Tetragonal BaAgPO4 from first principles

This crystal was built from BaAgPS4 (I-4) by replacing S by O, then rearranging the Ag and Ba atoms into a pattern of space group P-42c.

How was it computed?
VASP relaxed the cell in HSE06, with PBE PAW potentials (O, P, Ag, Ba_sv_GW), a 520 eV cutoff, Gaussian smearing of 0.02 eV, 25% exact exchange screened at 0.2 1/Å, and energies, forces and stresses corrected to twice the k-points along each axis by r2SCAN's change. A copy was also relaxed with r2SCAN (VASP).

Computing times, on virtual CPUs of a shared Intel Xeon server
Method | k-points | One run
HSE06 (VASP) | 2×2×2 | 6 min on 6 CPUs
r2SCAN (VASP) | 5×5×4 | 5.4 min on 2 CPUs
OFR2 (VASP) | 5×5×4 | 1.8 min on 8 CPUs
HSE06+BSE (VASP) | 4×4×3 | 21 min on 16 CPUs
One run is the wall time to compute the 14-atom cell from scratch, at fixed geometry with those k-points, plus any analysis of its bands, orbitals and charges, which differs between methods. Semilocal runs correct the energies, forces and stresses of HSE06 (VASP) for a coarse k-mesh, and a single run's time leaves them out. The time of a method with +BSE in its name includes its semilocal bands and screening, but not the run whose gap it borrows.

A machine-learned potential finds that this structure, once disturbed, distorts and gains at least 55 meV per atom. The formation energy's elemental references include orthorhombic P. Optical values are for the mean permittivity over polarisations, from direct transitions, broadened by 0.1 eV or more, and lack excitons, local fields and phonons. They have a k-mesh of their own (8×8×6), which can leave them a few per cent off. The onset of absorption is not the band gap. In tests on known crystals, it was typically 23% too low in PBEsol and 8% too low in r2SCAN. The HSE06 k-mesh is coarse, which can put its gap about 0.1 eV off.

Where are the atoms?
The crystal is tetragonal (P-42c). Its primitive cell in fractional coordinates:
a, b, c = 5.66, 5.66, 8.679 Å; α, β, γ = 90°, 90°, 90°
P 0 0.5 0.75
P 0.5 0 0.25
O 0.8441 0.3393 0.649
O 0.3393 0.8441 0.149
O 0.3393 0.1559 0.351
O 0.8441 0.6607 0.851
O 0.6607 0.1559 0.149
O 0.1559 0.6607 0.649
O 0.1559 0.3393 0.851
O 0.6607 0.8441 0.351
Ag 0 0 0
Ag 0 0 0.5
Ba 0.5 0.5 0.5
Ba 0.5 0.5 0

What is known of its stability?
At 0 K, the machine-learned potential SevenNet-0 finds it unstable, with imaginary vibration at the zone centre (down to 76i cm⁻¹). In HSE06 another ordering, of space group I-4, lies 45 meV/atom lower.

What does the calculation predict?
Property | Method and value
Band gap (eV) | HSE06 gives 3.96, r2SCAN gives 2.69
Formation energy (eV/atom) | HSE06 gives −2.251, r2SCAN gives −2.281
Volume per atom (Å³) | HSE06 gives 19.86, r2SCAN gives 19.63
Onset of strong absorption (10 per μm), in eV | r2SCAN gives 5.82

In HSE06 the gap is indirect; the valence edge is mainly O p and Ag d; the conduction edge is mainly Ag s and O s. Excitons were added by the Bethe-Salpeter equation (HSE06+BSE, in VASP), on r2SCAN bands moved rigidly to the gap of HSE06. A supercell's folded zone can make an indirect gap and its exciton count as direct. In tests, such excitons' binding energies lay 10 to 90% above those of published calculations. The ions are held still. In a polar crystal their screening weakens the real binding, at times severalfold if it is well under 1 eV. The equation's k-mesh and limited bands can put its refractive index 5% off, or 10% near the absorption edge. HSE06's gap is often 1 to 3 eV too narrow in a wide-gap crystal, and about 1 eV in a thin film, which puts the excitons too low by as much, and an index up to 15% too high. In HSE06+BSE, the lowest direct exciton's binding energy is 1.44 eV, the lowest bright exciton's energy is 2.82 eV and the mean refractive index at 589 nm is 1.71. The binding energy counts from the smallest direct gap, and that exciton is dark or weak.